Relaxed structures: ZrTiSe2Te2

In a sheet of ZrTiSe2Te2, one Zr atom in 12 was replaced by Sc or Ta. All runs used one cell of 72 atoms, in which the atoms and the in-plane lattice relaxed.

A sheet of ZrTiSe2Te2, relaxed in PBEsol (our DFT code):
72
Lattice="10.9485 -12.7476 0 10.9485 12.7476 0 0 0 16.6239" pbc="T T F"
Te 5.474 -5.368 6.488
Te 9.124 -5.368 6.488
Te 12.773 -5.368 6.488
Te 16.423 -5.368 6.488
Te 1.825 1.006 6.488
Te 5.474 1.006 6.488
Te 9.124 1.006 6.488
Te 12.773 1.006 6.488
Te 16.423 1.006 6.488
Te 20.072 1.006 6.488
Te 9.124 7.379 6.488
Te 12.773 7.379 6.488
Se 7.299 -8.402 6.759
Se 10.948 -8.402 6.759
Se 14.598 -8.402 6.759
Se 3.649 -2.028 6.759
Se 7.299 -2.028 6.759
Se 10.948 -2.028 6.759
Se 14.598 -2.028 6.759
Se 18.247 -2.028 6.759
Se 7.299 4.346 6.759
Se 10.948 4.346 6.759
Se 14.598 4.346 6.759
Se 10.948 10.719 6.759
Zr 9.124 -9.561 8.312
Zr 12.773 -9.561 8.312
Ti 7.299 -6.374 8.312
Ti 10.948 -6.374 8.312
Ti 14.598 -6.374 8.312
Zr 5.474 -3.187 8.312
Zr 9.124 -3.187 8.312
Zr 12.773 -3.187 8.312
Zr 16.423 -3.187 8.312
Ti 0 0 8.312
Ti 3.649 0 8.312
Ti 7.299 0 8.312
Ti 10.948 0 8.312
Ti 14.598 0 8.312
Ti 18.247 0 8.312
Zr 5.474 3.187 8.312
Zr 9.124 3.187 8.312
Zr 12.773 3.187 8.312
Zr 16.423 3.187 8.312
Ti 7.299 6.374 8.312
Ti 10.948 6.374 8.312
Ti 14.598 6.374 8.312
Zr 9.124 9.561 8.312
Zr 12.773 9.561 8.312
Se 10.948 -10.719 9.865
Se 7.299 -4.346 9.865
Se 10.948 -4.346 9.865
Se 14.598 -4.346 9.865
Se 3.649 2.028 9.865
Se 7.299 2.028 9.865
Se 10.948 2.028 9.865
Se 14.598 2.028 9.865
Se 18.247 2.028 9.865
Se 7.299 8.402 9.865
Se 10.948 8.402 9.865
Se 14.598 8.402 9.865
Te 9.124 -7.379 10.136
Te 12.773 -7.379 10.136
Te 1.825 -1.006 10.136
Te 5.474 -1.006 10.136
Te 9.124 -1.006 10.136
Te 12.773 -1.006 10.136
Te 16.423 -1.006 10.136
Te 20.072 -1.006 10.136
Te 5.474 5.368 10.136
Te 9.124 5.368 10.136
Te 12.773 5.368 10.136
Te 16.423 5.368 10.136

A sheet of ZrTiSe2Te2, relaxed in r2SCAN (our DFT code):
72
Lattice="11.2485 -13.2256 0 11.2485 13.2256 0 0 0 16.6239" pbc="T T F"
Te 5.624 -5.571 6.513
Te 9.374 -5.571 6.513
Te 13.123 -5.571 6.513
Te 16.873 -5.571 6.513
Te 1.875 1.042 6.513
Te 5.624 1.042 6.513
Te 9.374 1.042 6.513
Te 13.123 1.042 6.513
Te 16.873 1.042 6.513
Te 20.622 1.042 6.513
Te 9.374 7.654 6.513
Te 13.123 7.654 6.513
Se 7.499 -8.714 6.816
Se 11.249 -8.714 6.816
Se 14.998 -8.714 6.816
Se 3.75 -2.101 6.816
Se 7.499 -2.101 6.816
Se 11.249 -2.101 6.816
Se 14.998 -2.101 6.816
Se 18.748 -2.101 6.816
Se 7.499 4.511 6.816
Se 11.249 4.511 6.816
Se 14.998 4.511 6.816
Se 11.249 11.124 6.816
Zr 9.374 -9.919 8.312
Zr 13.123 -9.919 8.312
Ti 7.499 -6.613 8.312
Ti 11.249 -6.613 8.312
Ti 14.998 -6.613 8.312
Zr 5.624 -3.306 8.312
Zr 9.374 -3.306 8.312
Zr 13.123 -3.306 8.312
Zr 16.873 -3.306 8.312
Ti 0 0 8.312
Ti 3.75 0 8.312
Ti 7.499 0 8.312
Ti 11.249 0 8.312
Ti 14.998 0 8.312
Ti 18.748 0 8.312
Zr 5.624 3.306 8.312
Zr 9.374 3.306 8.312
Zr 13.123 3.306 8.312
Zr 16.873 3.306 8.312
Ti 7.499 6.613 8.312
Ti 11.249 6.613 8.312
Ti 14.998 6.613 8.312
Zr 9.374 9.919 8.312
Zr 13.123 9.919 8.312
Se 11.249 -11.124 9.808
Se 7.499 -4.511 9.808
Se 11.249 -4.511 9.808
Se 14.998 -4.511 9.808
Se 3.75 2.101 9.808
Se 7.499 2.101 9.808
Se 11.249 2.101 9.808
Se 14.998 2.101 9.808
Se 18.748 2.101 9.808
Se 7.499 8.714 9.808
Se 11.249 8.714 9.808
Se 14.998 8.714 9.808
Te 9.374 -7.654 10.11
Te 13.123 -7.654 10.11
Te 1.875 -1.042 10.11
Te 5.624 -1.042 10.11
Te 9.374 -1.042 10.11
Te 13.123 -1.042 10.11
Te 16.873 -1.042 10.11
Te 20.622 -1.042 10.11
Te 5.624 5.571 10.11
Te 9.374 5.571 10.11
Te 13.123 5.571 10.11
Te 16.873 5.571 10.11

A sheet of ZrTiSe2Te2, relaxed in HSE06 (our DFT code):
72
Lattice="11.1614 -13.2739 0 11.1614 13.2739 0 0 0 16.6239" pbc="T T F"
Te 5.581 -5.601 6.524
Te 9.301 -5.601 6.524
Te 13.022 -5.601 6.524
Te 16.742 -5.601 6.524
Te 1.86 1.036 6.524
Te 5.581 1.036 6.524
Te 9.301 1.036 6.524
Te 13.022 1.036 6.524
Te 16.742 1.036 6.524
Te 20.462 1.036 6.524
Te 9.301 7.673 6.524
Te 13.022 7.673 6.524
Se 7.441 -8.74 6.829
Se 11.161 -8.74 6.829
Se 14.882 -8.74 6.829
Se 3.72 -2.103 6.829
Se 7.441 -2.103 6.829
Se 11.161 -2.103 6.829
Se 14.882 -2.103 6.829
Se 18.602 -2.103 6.829
Se 7.441 4.534 6.829
Se 11.161 4.534 6.829
Se 14.882 4.534 6.829
Se 11.161 11.171 6.829
Zr 9.301 -9.955 8.312
Zr 13.022 -9.955 8.312
Ti 7.441 -6.637 8.312
Ti 11.161 -6.637 8.312
Ti 14.882 -6.637 8.312
Zr 5.581 -3.318 8.312
Zr 9.301 -3.318 8.312
Zr 13.022 -3.318 8.312
Zr 16.742 -3.318 8.312
Ti 0 0 8.312
Ti 3.72 0 8.312
Ti 7.441 0 8.312
Ti 11.161 0 8.312
Ti 14.882 0 8.312
Ti 18.602 0 8.312
Zr 5.581 3.318 8.312
Zr 9.301 3.318 8.312
Zr 13.022 3.318 8.312
Zr 16.742 3.318 8.312
Ti 7.441 6.637 8.312
Ti 11.161 6.637 8.312
Ti 14.882 6.637 8.312
Zr 9.301 9.955 8.312
Zr 13.022 9.955 8.312
Se 11.161 -11.171 9.795
Se 7.441 -4.534 9.795
Se 11.161 -4.534 9.795
Se 14.882 -4.534 9.795
Se 3.72 2.103 9.795
Se 7.441 2.103 9.795
Se 11.161 2.103 9.795
Se 14.882 2.103 9.795
Se 18.602 2.103 9.795
Se 7.441 8.74 9.795
Se 11.161 8.74 9.795
Se 14.882 8.74 9.795
Te 9.301 -7.673 10.1
Te 13.022 -7.673 10.1
Te 1.86 -1.036 10.1
Te 5.581 -1.036 10.1
Te 9.301 -1.036 10.1
Te 13.022 -1.036 10.1
Te 16.742 -1.036 10.1
Te 20.462 -1.036 10.1
Te 5.581 5.601 10.1
Te 9.301 5.601 10.1
Te 13.022 5.601 10.1
Te 16.742 5.601 10.1

A sheet of ZrTiSe2Te2, relaxed in HSEsol (our DFT code):
72
Lattice="11.0294 -13.1423 0 11.0294 13.1423 0 0 0 16.6239" pbc="T T F"
Te 5.515 -5.547 6.53
Te 9.191 -5.547 6.53
Te 12.868 -5.547 6.53
Te 16.544 -5.547 6.53
Te 1.838 1.024 6.53
Te 5.515 1.024 6.53
Te 9.191 1.024 6.53
Te 12.868 1.024 6.53
Te 16.544 1.024 6.53
Te 20.221 1.024 6.53
Te 9.191 7.595 6.53
Te 12.868 7.595 6.53
Se 7.353 -8.65 6.831
Se 11.029 -8.65 6.831
Se 14.706 -8.65 6.831
Se 3.676 -2.079 6.831
Se 7.353 -2.079 6.831
Se 11.029 -2.079 6.831
Se 14.706 -2.079 6.831
Se 18.382 -2.079 6.831
Se 7.353 4.493 6.831
Se 11.029 4.493 6.831
Se 14.706 4.493 6.831
Se 11.029 11.064 6.831
Zr 9.191 -9.857 8.312
Zr 12.868 -9.857 8.312
Ti 7.353 -6.571 8.312
Ti 11.029 -6.571 8.312
Ti 14.706 -6.571 8.312
Zr 5.515 -3.286 8.312
Zr 9.191 -3.286 8.312
Zr 12.868 -3.286 8.312
Zr 16.544 -3.286 8.312
Ti 0 0 8.312
Ti 3.676 0 8.312
Ti 7.353 0 8.312
Ti 11.029 0 8.312
Ti 14.706 0 8.312
Ti 18.382 0 8.312
Zr 5.515 3.286 8.312
Zr 9.191 3.286 8.312
Zr 12.868 3.286 8.312
Zr 16.544 3.286 8.312
Ti 7.353 6.571 8.312
Ti 11.029 6.571 8.312
Ti 14.706 6.571 8.312
Zr 9.191 9.857 8.312
Zr 12.868 9.857 8.312
Se 11.029 -11.064 9.793
Se 7.353 -4.493 9.793
Se 11.029 -4.493 9.793
Se 14.706 -4.493 9.793
Se 3.676 2.079 9.793
Se 7.353 2.079 9.793
Se 11.029 2.079 9.793
Se 14.706 2.079 9.793
Se 18.382 2.079 9.793
Se 7.353 8.65 9.793
Se 11.029 8.65 9.793
Se 14.706 8.65 9.793
Te 9.191 -7.595 10.094
Te 12.868 -7.595 10.094
Te 1.838 -1.024 10.094
Te 5.515 -1.024 10.094
Te 9.191 -1.024 10.094
Te 12.868 -1.024 10.094
Te 16.544 -1.024 10.094
Te 20.221 -1.024 10.094
Te 5.515 5.547 10.094
Te 9.191 5.547 10.094
Te 12.868 5.547 10.094
Te 16.544 5.547 10.094

Sc substituting for Zr in a sheet of ZrTiSe2Te2, 1 in 12, spin-polarized, relaxed in PBEsol (our DFT code):
72
Lattice="10.9721 -12.7375 0 10.9721 12.7375 0 0 0 16.6239" pbc="T T F"
Te 5.481 -5.374 6.494
Te 9.142 -5.371 6.492
Te 12.801 -5.369 6.492
Te 16.46 -5.371 6.492
Te 1.829 1.004 6.485
Te 5.49 1.001 6.486
Te 9.143 1.003 6.491
Te 12.801 0.996 6.487
Te 16.458 1.003 6.491
Te 20.111 1.001 6.486
Te 9.148 7.364 6.494
Te 12.801 7.362 6.497
Se 7.312 -8.393 6.765
Se 10.977 -8.398 6.762
Se 14.625 -8.398 6.762
Se 3.655 -2.028 6.762
Se 7.312 -2.031 6.764
Se 10.971 -2.03 6.764
Se 14.63 -2.03 6.764
Se 18.289 -2.031 6.764
Se 7.318 4.344 6.765
Se 10.968 4.339 6.761
Se 14.633 4.339 6.761
Se 10.974 10.71 6.762
Zr 9.151 -9.563 8.308
Zr 12.801 -9.56 8.322
Ti 7.312 -6.375 8.317
Ti 10.971 -6.37 8.314
Ti 14.631 -6.37 8.314
Zr 5.457 -3.184 8.312
Zr 9.13 -3.184 8.312
Zr 12.801 -3.184 8.312
Zr 16.472 -3.184 8.312
Ti 3.643 -0.024 8.303
Ti 7.312 0.006 8.307
Ti 10.971 0.001 8.31
Ti 14.631 0.001 8.31
Ti 18.29 0.006 8.307
Zr 5.478 3.175 8.308
Zr 9.151 3.194 8.315
Zr 12.801 3.191 8.301
Zr 16.451 3.194 8.315
Ti 7.318 6.362 8.317
Ti 10.987 6.393 8.321
Ti 14.615 6.393 8.321
Zr 9.173 9.553 8.312
Sc 12.801 9.553 8.312
Ti 10.987 12.714 8.303
Se 10.968 -10.708 9.863
Se 7.312 -4.338 9.86
Se 10.971 -4.339 9.86
Se 14.63 -4.339 9.86
Se 3.661 2.029 9.863
Se 7.312 2.025 9.859
Se 10.977 2.029 9.862
Se 14.625 2.029 9.862
Se 18.29 2.025 9.859
Se 7.317 8.4 9.86
Se 10.974 8.396 9.862
Se 14.627 8.396 9.862
Te 9.143 -7.372 10.133
Te 12.801 -7.365 10.137
Te 1.829 -0.993 10.127
Te 5.481 -0.995 10.13
Te 9.142 -0.998 10.132
Te 12.801 -0.999 10.132
Te 16.46 -0.998 10.132
Te 20.12 -0.995 10.13
Te 5.486 5.365 10.133
Te 9.139 5.367 10.138
Te 12.801 5.364 10.139
Te 16.462 5.367 10.138

Ta substituting for Zr in a sheet of ZrTiSe2Te2, 1 in 12, spin-polarized, relaxed in PBEsol (our DFT code):
72
Lattice="10.942 -12.6761 0 10.942 12.6761 0 0 0 16.6239" pbc="T T F"
Te 12.766 -5.352 6.488
Te 5.459 -5.334 6.474
Te 9.112 -5.345 6.477
Te 16.419 -5.345 6.477
Te 1.824 0.974 6.485
Te 5.455 0.97 6.486
Te 9.11 0.991 6.483
Te 12.766 1 6.487
Te 16.421 0.991 6.483
Te 20.076 0.97 6.486
Te 9.131 7.342 6.474
Te 12.766 7.417 6.503
Se 7.301 -8.364 6.753
Se 10.944 -8.37 6.759
Se 14.588 -8.37 6.759
Se 3.582 -2.064 6.781
Se 7.279 -2.031 6.751
Se 10.94 -2.021 6.756
Se 14.591 -2.021 6.756
Se 18.252 -2.031 6.751
Se 7.289 4.312 6.753
Se 10.946 4.332 6.751
Se 14.585 4.332 6.751
Se 11.007 10.612 6.781
Zr 9.117 -9.519 8.317
Zr 12.766 -9.522 8.314
Ti 7.294 -6.333 8.306
Ti 10.93 -6.343 8.312
Ti 14.601 -6.343 8.312
Zr 5.466 -3.169 8.312
Zr 9.114 -3.169 8.312
Zr 12.766 -3.169 8.312
Zr 16.417 -3.169 8.312
Ti 3.64 -0.021 8.319
Ti 7.294 -0.005 8.317
Ti 10.93 0.005 8.312
Ti 14.601 0.005 8.312
Ti 18.237 -0.005 8.317
Zr 5.473 3.157 8.317
Zr 9.117 3.181 8.307
Zr 12.766 3.184 8.309
Zr 16.415 3.181 8.307
Ti 7.295 6.343 8.306
Ti 10.95 6.359 8.305
Ti 14.582 6.359 8.305
Zr 9.124 9.507 8.312
Ta 12.766 9.507 8.312
Ti 10.95 12.655 8.319
Se 11.007 8.402 9.843
Se 14.524 8.402 9.843
Se 10.946 -10.67 9.873
Se 7.279 -4.307 9.873
Se 10.94 -4.317 9.868
Se 14.591 -4.317 9.868
Se 3.643 2.006 9.873
Se 7.301 2.026 9.871
Se 10.944 2.032 9.865
Se 14.588 2.032 9.865
Se 18.231 2.026 9.871
Se 7.31 8.369 9.873
Te 9.11 -7.329 10.141
Te 12.766 -7.338 10.137
Te 1.824 -1.078 10.121
Te 9.112 -0.993 10.147
Te 12.766 -0.986 10.136
Te 16.419 -0.993 10.147
Te 5.479 5.347 10.141
Te 9.134 5.368 10.138
Te 12.766 5.364 10.139
Te 16.397 5.368 10.138
Te 5.459 -1.004 10.15
Te 20.073 -1.004 10.15

Ta substituting for Zr in a sheet of ZrTiSe2Te2, 1 in 12, spin-polarized, relaxed in r2SCAN (VASP) (doubtful):
72
Lattice="11.1967 -13.2098 0 11.1967 13.2098 0 0 0 16.6239" pbc="T T F"
Te 9.318 -5.557 6.505
Te 13.063 -5.56 6.506
Te 16.808 -5.557 6.505
Te 5.591 -5.548 6.499
Te 1.866 1.038 6.51
Te 5.573 1.031 6.514
Te 9.328 1.04 6.504
Te 13.063 1.048 6.506
Te 16.798 1.04 6.504
Te 20.553 1.031 6.514
Te 9.338 7.662 6.499
Te 13.063 7.746 6.541
Se 7.47 -8.712 6.808
Se 11.194 -8.706 6.815
Se 14.932 -8.705 6.815
Se 3.655 -2.138 6.84
Se 7.444 -2.099 6.808
Se 11.191 -2.1 6.81
Se 14.934 -2.1 6.81
Se 18.681 -2.099 6.808
Se 7.459 4.498 6.808
Se 11.203 4.525 6.804
Se 14.922 4.525 6.804
Se 11.274 11.072 6.84
Ti 11.192 -13.187 8.321
Zr 9.319 -9.892 8.321
Zr 13.063 -9.902 8.31
Ti 7.453 -6.586 8.312
Ti 11.195 -6.601 8.31
Ti 14.93 -6.601 8.31
Zr 5.577 -3.302 8.312
Zr 9.331 -3.302 8.312
Zr 13.063 -3.302 8.312
Zr 16.795 -3.302 8.312
Ti 3.737 0.023 8.321
Ti 7.453 -0.019 8.312
Ti 11.195 -0.004 8.314
Ti 14.93 -0.004 8.314
Ti 18.673 -0.019 8.312
Zr 5.61 3.318 8.321
Zr 9.319 3.287 8.303
Zr 13.063 3.297 8.314
Zr 16.807 3.287 8.303
Ti 7.476 6.624 8.312
Ti 11.192 6.582 8.303
Ti 14.934 6.582 8.303
Zr 9.352 9.907 8.312
Ta 13.063 9.907 8.312
Se 11.203 -11.13 9.82
Se 7.444 -4.506 9.816
Se 11.191 -4.505 9.813
Se 14.934 -4.505 9.813
Se 3.726 2.08 9.82
Se 7.47 2.107 9.816
Se 11.194 2.101 9.809
Se 14.932 2.101 9.809
Se 18.655 2.107 9.816
Se 7.484 8.704 9.816
Se 11.274 8.743 9.784
Se 14.852 8.743 9.784
Te 13.063 -7.653 10.118
Te 9.328 -7.644 10.12
Te 1.866 -1.141 10.083
Te 5.591 -1.057 10.125
Te 20.535 -1.057 10.125
Te 9.318 -1.048 10.119
Te 13.063 -1.045 10.118
Te 16.808 -1.048 10.119
Te 5.601 5.565 10.12
Te 9.356 5.574 10.11
Te 13.063 5.567 10.114
Te 16.769 5.574 10.11
